Relaxed structures: Sn3C2Ge

The amount of B in Sn3C2Ge was varied, by putting it in place of one C atom (site 1 of 4) in cells of 36 and 12 atoms. In each cell the atoms and the lattice relaxed.

Sn3C2Ge (P3m1), relaxed in LDA (SIESTA):
{"group": "P3m1", "cell": {"a": 3.757, "c": 19.158}, "sites": [["C", "1a", 0, 0, 0.3924], ["C", "1b", "1/3", "2/3", 0.0412], ["C", "1b", "1/3", "2/3", 0.69], ["C", "1c", "2/3", "1/3", 0.5415], ["Ge", "1a", 0, 0, 0.8702], ["Ge", "1c", "2/3", "1/3", 0.2217], ["Sn", "1a", 0, 0, 0.0073], ["Sn", "1a", 0, 0, 0.5076], ["Sn", "1b", "1/3", "2/3", 0.1557], ["Sn", "1b", "1/3", "2/3", 0.8042], ["Sn", "1c", "2/3", "1/3", 0.3588], ["Sn", "1c", "2/3", "1/3", 0.6559]]}

B substituting for C (site 1 of 4) in Sn3C2Ge (P3m1), 8.33% B, relaxed in rev-vdW-DF2 (VASP):
{"group": "P31m", "cell": {"a": 6.552, "c": 19.503}, "sites": [["B", "1a", 0, 0, 0.3909], ["C", "2b", "1/3", "2/3", 0.3926], ["C", "3c", 0, 0.332, 0.0405], ["C", "3c", 0, 0.3329, 0.6905], ["C", "3c", 0, 0.6653, 0.5433], ["Ge", "1a", 0, 0, 0.8698], ["Ge", "2b", "1/3", "2/3", 0.8702], ["Ge", "3c", 0, 0.6607, 0.2223], ["Sn", "1a", 0, 0, 0.0061], ["Sn", "1a", 0, 0, 0.5074], ["Sn", "2b", "1/3", "2/3", 0.0071], ["Sn", "2b", "1/3", "2/3", 0.5075], ["Sn", "3c", 0, 0.3293, 0.154], ["Sn", "3c", 0, 0.3334, 0.8031], ["Sn", "3c", 0, 0.6622, 0.3608], ["Sn", "3c", 0, 0.666, 0.6556]]}

B substituting for C (site 1 of 4) in Sn3C2Ge (P3m1), 8.33% B, relaxed in LDA (SIESTA):
{"group": "P31m", "cell": {"a": 6.498, "c": 19.267}, "sites": [["B", "1a", 0, 0, 0.3902], ["C", "2b", "1/3", "2/3", 0.3918], ["C", "3c", 0, 0.332, 0.0405], ["C", "3c", 0, 0.3328, 0.6909], ["C", "3c", 0, 0.6652, 0.5431], ["Ge", "1a", 0, 0, 0.8701], ["Ge", "2b", "1/3", "2/3", 0.8705], ["Ge", "3c", 0, 0.6609, 0.2221], ["Sn", "1a", 0, 0, 0.0061], ["Sn", "1a", 0, 0, 0.5068], ["Sn", "2b", "1/3", "2/3", 0.007], ["Sn", "2b", "1/3", "2/3", 0.507], ["Sn", "3c", 0, 0.3293, 0.1545], ["Sn", "3c", 0, 0.3334, 0.8039], ["Sn", "3c", 0, 0.663, 0.3601], ["Sn", "3c", 0, 0.6659, 0.6558]]}

B substituting for C (site 1 of 4) in Sn3C2Ge (P3m1), 25% B, relaxed in rev-vdW-DF2 (VASP):
12
Lattice="3.7871 0 0 -1.8936 3.2798 0 0 0 19.7045" pbc="T T T"
Sn 0 0 0.097
C 0 2.187 0.762
Sn 0 2.187 2.982
Ge 1.894 1.093 4.387
Sn 1.894 1.093 7.136
B 0 0 7.706
Sn 0 0 10.017
C 1.894 1.093 10.764
Sn 1.894 1.093 12.93
C 0 2.187 13.639
Sn 0 2.187 15.821
Ge 0 0 17.133

B substituting for C (site 1 of 4) in Sn3C2Ge (P3m1), 25% B, relaxed in LDA (SIESTA):
12
Lattice="3.754 0 0 -1.877 3.251 0 0 0 19.4766" pbc="T T T"
Sn 0 0 0.096
C 0 2.167 0.753
Sn 0 2.167 2.957
Ge 1.877 1.084 4.335
Sn 1.877 1.084 7.04
B 0 0 7.611
Sn 0 0 9.892
C 1.877 1.084 10.634
Sn 1.877 1.084 12.783
C 0 2.167 13.486
Sn 0 2.167 15.649
Ge 0 0 16.941
